Relaxed structures: CaSe

Hydrostatic pressure was applied to CaSe. The atoms and the lattice relaxed at each pressure.

CaSe (Fm-3m), relaxed in PBE+D3(BJ) (Quantum ESPRESSO):
{"group": "Fm-3m", "cell": {"a": 5.869}, "sites": [["Ca", "4a", 0, 0, 0], ["Se", "4b", 0, 0, 0.5]]}

CaSe (Fm-3m), at 2 GPa, relaxed in PBEsol (VASP):
{"group": "Fm-3m", "cell": {"a": 5.806}, "sites": [["Ca", "4a", 0, 0, 0], ["Se", "4b", 0, 0, 0.5]]}

CaSe (Fm-3m), at 2 GPa, relaxed in PBE+D3(BJ) (Quantum ESPRESSO):
{"group": "Fm-3m", "cell": {"a": 5.8}, "sites": [["Ca", "4a", 0, 0, 0], ["Se", "4b", 0, 0, 0.5]]}

CaSe (Fm-3m), at 2 GPa, relaxed in PBE (CP2K):
{"group": "Fm-3m", "cell": {"a": 5.885}, "sites": [["Ca", "4a", 0, 0, 0], ["Se", "4b", 0, 0, 0.5]]}

CaSe (Fm-3m), at 4 GPa, relaxed in PBEsol (VASP):
{"group": "Fm-3m", "cell": {"a": 5.746}, "sites": [["Ca", "4a", 0, 0, 0], ["Se", "4b", 0, 0, 0.5]]}

CaSe (Fm-3m), at 4 GPa, relaxed in PBE+D3(BJ) (Quantum ESPRESSO):
{"group": "Fm-3m", "cell": {"a": 5.741}, "sites": [["Ca", "4a", 0, 0, 0], ["Se", "4b", 0, 0, 0.5]]}

CaSe (Fm-3m), at 4 GPa, relaxed in PBE (CP2K):
{"group": "Fm-3m", "cell": {"a": 5.819}, "sites": [["Ca", "4a", 0, 0, 0], ["Se", "4b", 0, 0, 0.5]]}

CaSe (Fm-3m), at 6 GPa, relaxed in PBEsol (VASP):
{"group": "Fm-3m", "cell": {"a": 5.693}, "sites": [["Ca", "4a", 0, 0, 0], ["Se", "4b", 0, 0, 0.5]]}

CaSe (Fm-3m), at 6 GPa, relaxed in PBE+D3(BJ) (Quantum ESPRESSO):
{"group": "Fm-3m", "cell": {"a": 5.688}, "sites": [["Ca", "4a", 0, 0, 0], ["Se", "4b", 0, 0, 0.5]]}

CaSe (Fm-3m), at 6 GPa, relaxed in r2SCAN (VASP):
{"group": "Fm-3m", "cell": {"a": 5.755}, "sites": [["Ca", "4a", 0, 0, 0], ["Se", "4b", 0, 0, 0.5]]}

CaSe (Fm-3m), at 6 GPa, relaxed in PBE (CP2K):
{"group": "Fm-3m", "cell": {"a": 5.762}, "sites": [["Ca", "4a", 0, 0, 0], ["Se", "4b", 0, 0, 0.5]]}
